Relaxed structures: CoNi4

Films of CoNi4 with (110) faces were cut to different thicknesses. Each has the bulk's composition, and bare surfaces. Indices refer to the conventional cell of the ordered crystal (I4/m). On the cubic axes of the simpler crystal in which Co and Ni aren't told apart, (110) is of the type {210}. The in-plane lattice was held at the bulk's, and all atoms relaxed.

The (110) surface of CoNi4 (I4/m), 3.9 Å film, spin-polarized, relaxed in r2SCAN:
5
Lattice="3.494 0 0 -1.747 3.8852 0 0 0 16.1023" pbc="T T F"
Ni 0 0.746 6.591
Ni 1.747 2.328 7.316
Co 1.747 0 8.051
Ni 0 1.557 8.786
Ni 1.747 3.14 9.511

The (110) surface of CoNi4 (I4/m), 3.9 Å film, spin-polarized, relaxed in PBEsol:
5
Lattice="3.4575 0 0 -1.7287 3.8753 0 0 0 16.1023" pbc="T T F"
Ni 0 0.738 6.611
Ni 1.729 2.309 7.3
Co 1.729 0 8.051
Ni 0 1.566 8.802
Ni 1.729 3.138 9.492

The (110) surface of CoNi4 (I4/m), 7.8 Å film, spin-polarized, relaxed in r2SCAN:
10
Lattice="3.494 0 0 -1.747 3.8852 0 0 0 19.9776" pbc="T T F"
Ni 0 0.778 6.597
Ni 1.747 2.337 7.332
Co 0 3.864 7.968
Ni 0 1.564 8.814
Ni 1.747 3.13 9.633
Ni 1.747 0.756 10.345
Ni 0 2.321 11.163
Co 0 0.022 12.01
Ni 1.747 1.548 12.645
Ni 0 3.107 13.381

The (110) surface of CoNi4 (I4/m), 7.8 Å film, spin-polarized, relaxed in PBEsol:
10
Lattice="3.4575 0 0 -1.7287 3.8753 0 0 0 19.9776" pbc="T T F"
Ni 0 0.778 6.615
Ni 1.729 2.336 7.331
Co 0 3.865 8
Ni 0 1.57 8.829
Ni 1.729 3.122 9.626
Ni 1.729 0.753 10.352
Ni 0 2.305 11.149
Co 0 0.011 11.977
Ni 1.729 1.54 12.647
Ni 0 3.098 13.363

The (110) surface of CoNi4 (I4/m), 11.6 Å film, spin-polarized, relaxed in r2SCAN:
15
Lattice="3.494 0 0 -1.747 3.8852 0 0 0 23.8529" pbc="T T F"
Ni 0 0.787 6.599
Ni 1.747 2.339 7.323
Co 0 3.861 7.967
Ni 0 1.559 8.812
Ni 1.747 3.12 9.623
Ni 1.747 0.754 10.364
Ni 0 2.318 11.162
Co 0 0 11.926
Ni 1.747 1.567 12.691
Ni 0 3.132 13.489
Ni 0 0.765 14.229
Ni 1.747 2.326 15.041
Co 1.747 0.024 15.886
Ni 0 1.546 16.53
Ni 1.747 3.098 17.254

The (110) surface of CoNi4 (I4/m), 11.6 Å film, spin-polarized, relaxed in PBEsol:
15
Lattice="3.4575 0 0 -1.7287 3.8753 0 0 0 23.8529" pbc="T T F"
Ni 0 0.781 6.614
Ni 1.729 2.337 7.322
Co 0 3.866 8.004
Ni 0 1.566 8.823
Ni 1.729 3.121 9.616
Ni 1.729 0.767 10.368
Ni 0 2.323 11.161
Co 0 0 11.926
Ni 1.729 1.552 12.692
Ni 0 3.108 13.485
Ni 0 0.755 14.237
Ni 1.729 2.309 15.03
Co 1.729 0.009 15.849
Ni 0 1.538 16.531
Ni 1.729 3.094 17.239
